Relaxed structures: InSe

In InSe, every Se atom was replaced by S or Te. Each began in the structure of InSe, and the atoms and the lattice relaxed within its symmetry.

InTe (C2/m), held on the lattice of InSe, relaxed in PBE+D3(BJ):
{"group": "C2/m", "cell": {"a": 11.883, "b": 4.138, "c": 4.506, "beta": 110.78}, "sites": [["In", "4i", 0.1133, 0, 0.9897], ["Te", "4i", 0.1449, 0.5, 0.593]]}
